Relaxed structures: Sc4As3Sb

In Sc4As3Sb, every Sc atom was replaced by Y or La. Each began in the structure of Sc4As3Sb, and the atoms and the lattice relaxed within its symmetry.

Sc4As3Sb (Cmmm), relaxed in LDA (Quantum ESPRESSO):
{"group": "Cmmm", "cell": {"a": 7.736, "b": 10.913, "c": 3.847}, "sites": [["As", "2d", 0, 0, 0.5], ["As", "4e", 0.25, 0.25, 0], ["Sb", "2c", 0, 0.5, 0.5], ["Sc", "4g", 0.2365, 0, 0], ["Sc", "4j", 0, 0.2434, 0.5]]}

Sc4As3Sb (Cmmm), relaxed in r2SCAN (VASP):
{"group": "Cmmm", "cell": {"a": 7.918, "b": 11.179, "c": 3.939}, "sites": [["As", "2d", 0, 0, 0.5], ["As", "4e", 0.25, 0.25, 0], ["Sb", "2c", 0, 0.5, 0.5], ["Sc", "4g", 0.2369, 0, 0], ["Sc", "4j", 0, 0.2437, 0.5]]}

Y4As3Sb (Cmmm), relaxed in PBEsol (VASP):
{"group": "Cmmm", "cell": {"a": 8.28, "b": 11.693, "c": 4.124}, "sites": [["As", "2d", 0, 0, 0.5], ["As", "4e", 0.25, 0.25, 0], ["Sb", "2c", 0, 0.5, 0.5], ["Y", "4g", 0.2386, 0, 0], ["Y", "4j", 0, 0.2445, 0.5]]}

Y4As3Sb (Cmmm), relaxed in LDA (Quantum ESPRESSO):
{"group": "Cmmm", "cell": {"a": 8.204, "b": 11.586, "c": 4.087}, "sites": [["As", "2d", 0, 0, 0.5], ["As", "4e", 0.25, 0.25, 0], ["Sb", "2c", 0, 0.5, 0.5], ["Y", "4g", 0.2388, 0, 0], ["Y", "4j", 0, 0.2445, 0.5]]}

La4As3Sb (Cmmm), relaxed in LDA (Quantum ESPRESSO):
{"group": "Cmmm", "cell": {"a": 8.71, "b": 12.306, "c": 4.345}, "sites": [["As", "2d", 0, 0, 0.5], ["As", "4e", 0.25, 0.25, 0], ["La", "4g", 0.2402, 0, 0], ["La", "4j", 0, 0.2452, 0.5], ["Sb", "2c", 0, 0.5, 0.5]]}

La4As3Sb (Cmmm), relaxed in r2SCAN (VASP):
{"group": "Cmmm", "cell": {"a": 8.901, "b": 12.58, "c": 4.443}, "sites": [["As", "2d", 0, 0, 0.5], ["As", "4e", 0.25, 0.25, 0], ["La", "4g", 0.2404, 0, 0], ["La", "4j", 0, 0.2453, 0.5], ["Sb", "2c", 0, 0.5, 0.5]]}

Y4As3Sb (Cmmm), held on the lattice of Sc4As3Sb, relaxed in PBEsol (VASP):
{"group": "Cmmm", "cell": {"a": 7.824, "b": 11.036, "c": 3.889}, "sites": [["As", "2d", 0, 0, 0.5], ["As", "4e", 0.25, 0.25, 0], ["Sb", "2c", 0, 0.5, 0.5], ["Y", "4g", 0.2384, 0, 0], ["Y", "4j", 0, 0.2443, 0.5]]}

Y4As3Sb (Cmmm), held on the lattice of Sc4As3Sb, relaxed in LDA (Quantum ESPRESSO):
{"group": "Cmmm", "cell": {"a": 7.737, "b": 10.913, "c": 3.847}, "sites": [["As", "2d", 0, 0, 0.5], ["As", "4e", 0.25, 0.25, 0], ["Sb", "2c", 0, 0.5, 0.5], ["Y", "4g", 0.2386, 0, 0], ["Y", "4j", 0, 0.2443, 0.5]]}

Y4As3Sb (Cmmm), held on the lattice of Sc4As3Sb, relaxed in r2SCAN (VASP):
{"group": "Cmmm", "cell": {"a": 7.917, "b": 11.178, "c": 3.939}, "sites": [["As", "2d", 0, 0, 0.5], ["As", "4e", 0.25, 0.25, 0], ["Sb", "2c", 0, 0.5, 0.5], ["Y", "4g", 0.2387, 0, 0], ["Y", "4j", 0, 0.2444, 0.5]]}
